Relaxed structures: Cu4Ag2Al9

The Cu and Ag atoms of Cu4Ag2Al9 were arranged in different patterns on the sites that they share. All patterns used one cell of 15 atoms with 6 of these sites, and the atoms and the lattice relaxed.

Cu4Ag2Al9 (C2), relaxed in PBEsol (GPAW):
{"group": "C2", "cell": {"a": 4.726, "b": 13.386, "c": 6.99, "beta": 94.0}, "sites": [["Ag", "4c", 0.1761, 0.9659, 0.3344], ["Al", "2a", 0, 0.0584, 0], ["Al", "2a", 0, 0.279, 0], ["Al", "2a", 0, 0.6681, 0], ["Al", "4c", 0.168, 0.5602, 0.3251], ["Al", "4c", 0.1682, 0.1703, 0.3326], ["Al", "4c", 0.1696, 0.7731, 0.3343], ["Cu", "2a", 0, 0.4696, 0], ["Cu", "2a", 0, 0.8627, 0], ["Cu", "4c", 0.1719, 0.3616, 0.322]]}

Cu4Ag2Al9 (P-1), relaxed in PBEsol (GPAW):
{"group": "P-1", "cell": {"a": 4.732, "b": 6.993, "c": 7.068, "alpha": 88.57, "beta": 70.97, "gamma": 86.17}, "sites": [["Ag", "2i", 0.0347, 0.8245, 0.599], ["Al", "1e", 0.5, 0.5, 0], ["Al", "2i", 0.1109, 0.491, 0.7793], ["Al", "2i", 0.1676, 0.1657, 0.9949], ["Al", "2i", 0.2338, 0.8274, 0.2092], ["Al", "2i", 0.4428, 0.8339, 0.7822], ["Cu", "2i", 0.3145, 0.4939, 0.3924], ["Cu", "2i", 0.3655, 0.1671, 0.609]]}

Cu4Ag2Al9 (C2/m), relaxed in PBEsol (GPAW):
{"group": "C2/m", "cell": {"a": 4.74, "b": 13.399, "c": 6.969, "beta": 93.57}, "sites": [["Ag", "4h", 0, 0.198, 0.5], ["Al", "2c", 0, 0, 0.5], ["Al", "4h", 0, 0.396, 0.5], ["Al", "4i", 0.1683, 0.5, 0.8333], ["Al", "8j", 0.1701, 0.1103, 0.8401], ["Cu", "8j", 0.1629, 0.3028, 0.8423]]}
